VTaGe (I4/mmm)

VTaGe was derived from ZrTaGe (I4/mmm) by replacing Zr by V.

r2SCAN: meta-GGA DFT (our DFT code), gave the structure
HSE06: hybrid DFT (our DFT code), relaxed for itself
PBEsol: plane-wave DFT (our DFT code), relaxed for itself
rev-vdW-DF2+SOC: plane-wave DFT (VASP), at the r2SCAN geometry

Computing times, on virtual CPUs of a shared AMD EPYC server
Method | k-points | One run
r2SCAN (our DFT code) | 9×9×9 | 48 s on 1 CPU
PBEsol (our DFT code) | 9×9×9 | 31 s on 1 CPU
rev-vdW-DF2+SOC (VASP) | 9×9×9 | not given
MS2 (VASP) | 9×9×9 | not given
r2SCAN-L (VASP) | 9×9×9 | not given
HSE06 (our DFT code) | 7×7×7 | 43 s on 4 CPUs
HSE12s (our DFT code) | 7×7×7 | 45 s on 4 CPUs
PBEsol+DMFT (w2dynamics) | 10×10×10 | not given
One run is the wall time to compute the 6-atom cell from scratch, at fixed geometry with those k-points, plus any analysis of its bands, orbitals and charges, which differs between methods. DMFT's k-points and times are for primitive cells, which can have fewer atoms, and one run covers its bands and all the iterations of its loop.

A machine-learned potential finds that this structure, once disturbed, distorts and gains at least 10 meV per atom. HSE06 tends to make a metal's bands too wide and its moments too large, so a GGA is often nearer to measurement. The density of states is a broadened average over interpolated bands, and can be 20% or more from the value at the Fermi level itself.

The crystal is tetragonal (I4/mmm). Its primitive cell in extended XYZ format, in Å:
6
Lattice="-2.6687 0 2.6687 -2.6687 0 -2.6687 0 -6.8007 2.6687" pbc="T T T"
Ge -2.669 -2.025 0
Ge -2.669 -4.775 2.669
V -2.669 -4.524 0
V -2.669 -2.277 2.669
Ta -1.334 0 1.334
Ta -1.334 0 -1.334

Method | Formation energy (eV/atom) | Volume per atom (Å³) | Density of states at E_F (states/eV per atom) | Highest phonon at Γ (cm⁻¹)
r2SCAN | −0.148 | 16.14 | 0.76 | n/a
HSE06 | −0.158 | 15.99 | 0.53 | 279
PBEsol | −0.151 | 15.85 | 0.84 | 275
rev-vdW-DF2+SOC | n/a | n/a | 0.87 | n/a

It has no band gap in r2SCAN, and the states at the Fermi level are mainly V d. It has none in HSE06 or HSE12s either. Dynamical mean-field theory (PBEsol+DMFT in w2dynamics; U = 4.9 eV and J = 0.64 eV on V d) describes the paramagnet at 600 K. Such results depend on U and J. The paramagnet is a Fermi liquid. It has a mass enhancement of 1.8 and unscreened d moments of up to 0.9 μB.

At 0 K, PBEsol finds it unstable against strain, though HSE06 finds no imaginary vibration at the zone centre.